Be4TaCr (P63/mmc)

The starting structure is that of TaZn2 (P63/mmc), with the Ta on one of its sites replaced by Cr, and Zn replaced by Be.

VASP relaxed the atoms and the lattice in PBE, with PBE PAW potentials (Be, Cr_pv, Ta_pv), a 520 eV cutoff, Gaussian smearing of 0.1 eV and 7×7×2 k-points along the computed cell's own vectors. The spins are collinear and spin–orbit coupling is left out, so no moment has an orbital part. An atom's moment is the part within a sphere round it, so the atoms' moments needn't add up to the cell's.

Computing times, on virtual CPUs of a shared server
Method | k-points | Work | Runs | Total CPU time
PBE (VASP) | 7×7×2 | 1 cell of 24 atoms, relaxed | 4 | 56 min
A total includes any relaxation, mostly from another method's geometry, and further runs for band edges, spin states, other properties or references, whose cells and meshes can differ.

The PBE formation energy is against the pure elements, each relaxed by the same method, and has no fitted corrections. In a test on known compounds, such values lay typically 0.05 eV per atom from measured enthalpies, and over 0.18 in one case of ten. It doesn't show whether the crystal is stable against other compounds.

Property | Method and value
Net spin moment of the 24-atom cell | PBE gives 0.00 μB
Formation energy | PBE gives −0.194 eV/atom
Volume | PBE gives 10.22 Å³ per atom

In PBE the state given has no atom with a moment of 0.1 μB or more, and no gap or one of under 0.1 eV. Its spins started with sizes of 3 μB on Cr. The crystal was first relaxed from a start with parallel spins, and two other patterns of signs were then tried at that geometry. Both ended with much the same moments as the first. An order that wasn't tried may lie lower. The relaxation kept the symmetry of the atoms and their starting spins. Any distortions of under 0.02 Å were then averaged out.

The crystal is hexagonal, P63/mmc (No. 194), with a = 4.415 Å, c = 14.533 Å. These and the sites are of the conventional cell, and the computed one has 24 atoms.

Element | Site | Position | Spin moment in PBE (μB)
Be | 6h | 0.1643, 0.3286, 1/4 | 0.00
Be | 6g | 0, 1/2, 0 | 0.00
Be | 4f | 1/3, 2/3, 0.1271 | 0.00
Cr | 4f | 2/3, 1/3, 0.1647 | 0.00
Ta | 4e | 0, 0, 0.0966 | 0.00